Relaxed structures: Sc3PdAg2

Films of Sc3PdAg2 were cut with (110) or (101) faces. Each has the bulk's composition, and bare surfaces. Indices refer to the conventional cell of the ordered crystal (P4/mmm). On the cubic axes of the simpler crystal in which Pd and Ag aren't told apart, (110) is of the type {110} and (101) is of the type {310}. The in-plane lattice was held at the bulk's, and all atoms relaxed.

Sc3PdAg2 (P4/mmm), relaxed in PBEsol:
{"group": "P4/mmm", "cell": {"a": 3.33, "c": 10.11}, "sites": [["Ag", "2h", 0.5, 0.5, 0.171], ["Pd", "1d", 0.5, 0.5, 0.5], ["Sc", "1a", 0, 0, 0], ["Sc", "2g", 0, 0, 0.3426]]}

The (110) surface of Sc3PdAg2 (P4/mmm), 9.4 Å film, relaxed in r2SCAN:
24
Lattice="10.1774 0 0 0 4.7586 0 0 0 20.0638" pbc="T T F"
Sc 0 2.379 6.384
Sc 3.502 2.379 6.475
Sc 6.675 2.379 6.475
Ag 1.73 0 6.624
Ag 8.448 0 6.624
Pd 5.089 0 6.757
Ag 1.686 2.379 8.709
Ag 8.491 2.379 8.709
Pd 5.089 2.379 8.779
Sc 0 0 8.853
Sc 3.478 0 8.882
Sc 6.7 0 8.882
Sc 0 2.379 11.21
Sc 3.478 2.379 11.182
Sc 6.7 2.379 11.182
Pd 5.089 0 11.285
Ag 1.686 0 11.355
Ag 8.491 0 11.355
Pd 5.089 2.379 13.307
Ag 1.73 2.379 13.439
Ag 8.448 2.379 13.439
Sc 3.502 0 13.589
Sc 6.675 0 13.589
Sc 0 0 13.679

The (110) surface of Sc3PdAg2 (P4/mmm), 9.4 Å film, relaxed in PBEsol:
24
Lattice="10.1101 0 0 0 4.7091 0 0 0 20.0638" pbc="T T F"
Sc 0 2.355 6.412
Sc 3.481 2.355 6.488
Sc 6.63 2.355 6.488
Ag 1.72 0 6.673
Ag 8.39 0 6.673
Pd 5.055 0 6.786
Ag 1.682 2.355 8.705
Ag 8.428 2.355 8.705
Pd 5.055 2.355 8.77
Sc 0 0 8.878
Sc 3.455 0 8.9
Sc 6.655 0 8.9
Sc 0 2.355 11.185
Sc 3.455 2.355 11.164
Sc 6.655 2.355 11.164
Pd 5.055 0 11.294
Ag 1.682 0 11.359
Ag 8.428 0 11.359
Pd 5.055 2.355 13.278
Ag 1.72 2.355 13.391
Ag 8.39 2.355 13.391
Sc 3.481 0 13.576
Sc 6.63 0 13.576
Sc 0 0 13.652

The (101) surface of Sc3PdAg2 (P4/mmm), 9.5 Å film, relaxed in r2SCAN:
18
Lattice="10.7192 0 0 0 3.3648 0 0 0 21.4925" pbc="T T F"
Ag 1.17 1.682 6.529
Sc 6.048 0 6.706
Sc 9.588 0 7.41
Pd 4.443 1.682 7.968
Ag 7.549 1.682 8.497
Sc 2.339 0 8.558
Ag 10.676 1.682 9.473
Sc 5.374 0 9.889
Sc 8.621 0 10.746
Pd 3.262 1.682 10.746
Sc 1.15 0 11.603
Ag 6.567 1.682 12.019
Sc 4.184 0 12.934
Ag 9.693 1.682 12.995
Pd 2.08 1.682 13.525
Sc 7.654 0 14.082
Sc 0.475 0 14.786
Ag 5.353 1.682 14.964

The (101) surface of Sc3PdAg2 (P4/mmm), 9.5 Å film, relaxed in PBEsol:
18
Lattice="10.6443 0 0 0 3.3299 0 0 0 21.4925" pbc="T T F"
Ag 1.169 1.665 6.584
Sc 6.013 0 6.735
Sc 9.528 0 7.416
Pd 4.414 1.665 7.996
Ag 7.498 1.665 8.529
Sc 2.317 0 8.585
Ag 10.589 1.665 9.472
Sc 5.347 0 9.9
Sc 8.561 0 10.746
Pd 3.239 1.665 10.746
Sc 1.131 0 11.592
Ag 6.533 1.665 12.021
Sc 4.16 0 12.908
Ag 9.624 1.665 12.963
Pd 2.063 1.665 13.497
Sc 7.594 0 14.076
Sc 0.465 0 14.758
Ag 5.309 1.665 14.909
